Computed properties of Fe2NiAl3 (P4/mmm)

This crystal was modelled from Fe2IrAl3 (P4/mmm) by replacing Ir by Ni.

VASP relaxed the cell in r2SCAN, with PBE PAW potentials (Al, Fe, Ni), a 450 eV cutoff, Gaussian smearing of 0.1 eV. That geometry also served for PBEsol+SOC (VASP). A copy was also relaxed with PBEsol (VASP) and the machine-learned potential PET-OMat-S.

Computing times, on virtual CPUs of a shared AMD EPYC server
Method | k-points | One run
r2SCAN (VASP) | 13×13×5 | not given
PBEsol (VASP) | 13×13×5 | not given
PBEsol+SOC (VASP) | 13×13×5 | not given
HLE17 (VASP) | 13×13×5 | not given
PET-OMat-S | n/a | under 1 s on 1 CPU
PBEsol+DMFT (w2dynamics) | 18×18×6 | 11 min on 8 CPUs
One run is the wall time to compute the 6-atom cell from scratch, at fixed geometry with those k-points, plus any analysis of its bands, orbitals and charges, which differs between methods. DMFT's k-points and times are for primitive cells, which can have fewer atoms, and one run covers its bands and all the iterations of its loop.

r2SCAN tends to overstate a metal's moments. The density of states is a broadened average over interpolated bands, and can be 20% or more from the value at the Fermi level itself. Bulk Fe2NiAl3 was computed with parallel spins. At its relaxed geometry under PBEsol, the lower of two antiparallel starts ends within 15 meV per magnetic atom, so the true order is left open. That test may not hold for r2SCAN, which finds much larger moments.

The crystal is tetragonal (P4/mmm). Its primitive cell in extended XYZ format, in Å:
6
Lattice="2.8681 0 0 0 2.8681 0 0 0 8.4278" pbc="T T T"
Al 1.434 1.434 4.214
Al 1.434 1.434 1.448
Al 1.434 1.434 6.98
Fe 0 0 2.808
Fe 0 0 5.62
Ni 0 0 0

Property | r2SCAN | PBEsol | PBEsol+SOC | PET-OMat-S
Formation energy (eV/atom) | −0.341 | −0.487 | n/a | −0.453
Spin moment per atom (μB) | 0.17 | 0.14 | 0.14 | n/a
Volume per atom (Å³) | 11.55 | 11.54 | n/a | 11.86
Bulk modulus (GPa) | n/a | n/a | n/a | 166
Density of states at E_F (states/eV per atom) | 0.72 | 0.79 | 0.78 | n/a

It has no band gap in r2SCAN, and the states at the Fermi level are mainly Fe d. HLE17 in the program VASP disagrees on the spin moment per atom, giving 0.60 μB. Dynamical mean-field theory (PBEsol+DMFT in w2dynamics; U = 6.6 eV and J = 0.82 eV on Fe d; U = 8.5 eV and J = 0.93 eV on Ni d) describes the paramagnet at 600 K. Such results depend on U and J. The paramagnet is a Fermi liquid. It has a mass enhancement of 1.6 and no large unscreened d moment.

At 0 K, PET-OMat-S finds no imaginary vibration in a supercell of 24 atoms.